Relaxed structures: Cs4Zn2SnSi

In Cs4Zn2SnSi, every Zn atom was replaced by Mg or Cd. Each began in the structure of Cs4Zn2SnSi, and the atoms and the lattice relaxed within its symmetry.

Cs4Zn2SnSi (Amm2), relaxed in OFR2 (VASP):
{"group": "Amm2", "cell": {"a": 6.704, "b": 11.662, "c": 7.983}, "sites": [["Cs", "4d", 0, 0.1693, 0.3552], ["Cs", "4e", 0.5, 0.1622, 0.6656], ["Si", "2a", 0, 0, 0.766], ["Sn", "2b", 0.5, 0, 0.2148], ["Zn", "4c", 0.2243, 0, 0.9888]]}

Cs4Zn2SnSi (Amm2), relaxed in LC-ωPBE+SOC (our DFT code):
{"group": "Amm2", "cell": {"a": 6.736, "b": 11.809, "c": 8.072}, "sites": [["Cs", "4d", 0, 0.1675, 0.3553], ["Cs", "4e", 0.5, 0.1613, 0.6632], ["Si", "2a", 0, 0, 0.7754], ["Sn", "2b", 0.5, 0, 0.2092], ["Zn", "4c", 0.2275, 0, 0.9892]]}

Cs4Mg2SnSi (Amm2), relaxed in LC-ωPBE+SOC (our DFT code):
{"group": "Amm2", "cell": {"a": 6.83, "b": 11.886, "c": 8.687}, "sites": [["Cs", "4d", 0, 0.1685, 0.3714], ["Cs", "4e", 0.5, 0.1642, 0.6423], ["Mg", "4c", 0.2383, 0, 0.989], ["Si", "2a", 0, 0, 0.7667], ["Sn", "2b", 0.5, 0, 0.2278]]}

Cs4Mg2SnSi (Amm2), relaxed in LDA (CP2K):
{"group": "Amm2", "cell": {"a": 6.671, "b": 11.551, "c": 8.537}, "sites": [["Cs", "4d", 0, 0.1708, 0.3711], ["Cs", "4e", 0.5, 0.1674, 0.6413], ["Mg", "4c", 0.2392, 0, 0.9897], ["Si", "2a", 0, 0, 0.7546], ["Sn", "2b", 0.5, 0, 0.2413]]}

Cs4Cd2SnSi (Amm2), relaxed in PBEsol (our DFT code):
{"group": "Amm2", "cell": {"a": 6.765, "b": 11.653, "c": 8.424}, "sites": [["Cd", "4c", 0.2353, 0, 0.9895], ["Cs", "4d", 0, 0.1709, 0.3614], ["Cs", "4e", 0.5, 0.1658, 0.6524], ["Si", "2a", 0, 0, 0.7552], ["Sn", "2b", 0.5, 0, 0.2381]]}

Cs4Cd2SnSi (Amm2), relaxed in r2SCAN (our DFT code):
{"group": "Amm2", "cell": {"a": 6.922, "b": 11.886, "c": 8.553}, "sites": [["Cd", "4c", 0.2341, 0, 0.9896], ["Cs", "4d", 0, 0.17, 0.362], ["Cs", "4e", 0.5, 0.1648, 0.6524], ["Si", "2a", 0, 0, 0.7604], ["Sn", "2b", 0.5, 0, 0.2317]]}

Cs4Cd2SnSi (Amm2), relaxed in OFR2 (VASP):
{"group": "Amm2", "cell": {"a": 6.746, "b": 11.662, "c": 8.473}, "sites": [["Cd", "4c", 0.2353, 0, 0.99], ["Cs", "4d", 0, 0.1705, 0.3624], ["Cs", "4e", 0.5, 0.1655, 0.6508], ["Si", "2a", 0, 0, 0.7561], ["Sn", "2b", 0.5, 0, 0.2375]]}

Cs4Cd2SnSi (Amm2), relaxed in LC-ωPBE+SOC (our DFT code):
{"group": "Amm2", "cell": {"a": 6.83, "b": 11.83, "c": 8.519}, "sites": [["Cd", "4c", 0.2354, 0, 0.99], ["Cs", "4d", 0, 0.1689, 0.3637], ["Cs", "4e", 0.5, 0.1643, 0.6495], ["Si", "2a", 0, 0, 0.7658], ["Sn", "2b", 0.5, 0, 0.2279]]}

Cs4Cd2SnSi (Amm2), relaxed in LDA (CP2K):
{"group": "Amm2", "cell": {"a": 6.725, "b": 11.435, "c": 8.213}, "sites": [["Cd", "4c", 0.2334, 0, 0.9901], ["Cs", "4d", 0, 0.1718, 0.3583], ["Cs", "4e", 0.5, 0.1661, 0.6564], ["Si", "2a", 0, 0, 0.7502], ["Sn", "2b", 0.5, 0, 0.2401]]}

Cs4Cd2SnSi (Amm2), held on the lattice of Cs4Zn2SnSi, relaxed in HSE06 (our DFT code):
{"group": "Amm2", "cell": {"a": 6.877, "b": 11.913, "c": 8.193}, "sites": [["Cd", "4c", 0.2348, 0, 0.9892], ["Cs", "4d", 0, 0.1705, 0.3613], ["Cs", "4e", 0.5, 0.1666, 0.6534], ["Si", "2a", 0, 0, 0.7513], ["Sn", "2b", 0.5, 0, 0.2407]]}

Cs4Cd2SnSi (Amm2), held on the lattice of Cs4Zn2SnSi, relaxed in PBEsol (our DFT code):
{"group": "Amm2", "cell": {"a": 6.707, "b": 11.645, "c": 7.949}, "sites": [["Cd", "4c", 0.2343, 0, 0.9894], ["Cs", "4d", 0, 0.1722, 0.3584], ["Cs", "4e", 0.5, 0.1678, 0.6564], ["Si", "2a", 0, 0, 0.7433], ["Sn", "2b", 0.5, 0, 0.2481]]}

Cs4Cd2SnSi (Amm2), held on the lattice of Cs4Zn2SnSi, relaxed in r2SCAN (our DFT code):
{"group": "Amm2", "cell": {"a": 6.85, "b": 11.876, "c": 8.07}, "sites": [["Cd", "4c", 0.2332, 0, 0.9895], ["Cs", "4d", 0, 0.1713, 0.3591], ["Cs", "4e", 0.5, 0.1665, 0.6562], ["Si", "2a", 0, 0, 0.7488], ["Sn", "2b", 0.5, 0, 0.2416]]}

Cs4Cd2SnSi (Amm2), held on the lattice of Cs4Zn2SnSi, relaxed in OFR2 (VASP):
{"group": "Amm2", "cell": {"a": 6.704, "b": 11.66, "c": 7.983}, "sites": [["Cd", "4c", 0.2341, 0, 0.9899], ["Cs", "4d", 0, 0.1721, 0.359], ["Cs", "4e", 0.5, 0.1676, 0.6555], ["Si", "2a", 0, 0, 0.7444], ["Sn", "2b", 0.5, 0, 0.2469]]}

Cs4Cd2SnSi (Amm2), held on the lattice of Cs4Zn2SnSi, relaxed in LC-ωPBE+SOC (our DFT code):
{"group": "Amm2", "cell": {"a": 6.736, "b": 11.812, "c": 8.073}, "sites": [["Cd", "4c", 0.2349, 0, 0.9897], ["Cs", "4d", 0, 0.1699, 0.3615], ["Cs", "4e", 0.5, 0.1659, 0.6528], ["Si", "2a", 0, 0, 0.7543], ["Sn", "2b", 0.5, 0, 0.2378]]}

Cs4Cd2SnSi (Amm2), held on the lattice of Cs4Zn2SnSi, relaxed in LDA (CP2K):
{"group": "Amm2", "cell": {"a": 6.666, "b": 11.456, "c": 7.768}, "sites": [["Cd", "4c", 0.2327, 0, 0.9902], ["Cs", "4d", 0, 0.1736, 0.3545], ["Cs", "4e", 0.5, 0.1683, 0.6607], ["Si", "2a", 0, 0, 0.7391], ["Sn", "2b", 0.5, 0, 0.2501]]}
